Relaxed structures: W4Mo

In W4Mo, every Mo atom was replaced by Ti or Nb. Each began in the structure of W4Mo, and the atoms and the lattice relaxed within its symmetry.

W4Mo (R-3m), relaxed in r2SCAN:
{"group": "R-3m", "cell": {"a": 4.477, "c": 13.697}, "sites": [["Mo", "3a", 0, 0, 0], ["W", "6c", 0, 0, 0.1999], ["W", "6c", 0, 0, 0.3999]]}

W4Nb (R-3m), relaxed in r2SCAN:
{"group": "R-3m", "cell": {"a": 4.513, "c": 13.817}, "sites": [["Nb", "3a", 0, 0, 0], ["W", "6c", 0, 0, 0.2013], ["W", "6c", 0, 0, 0.4009]]}
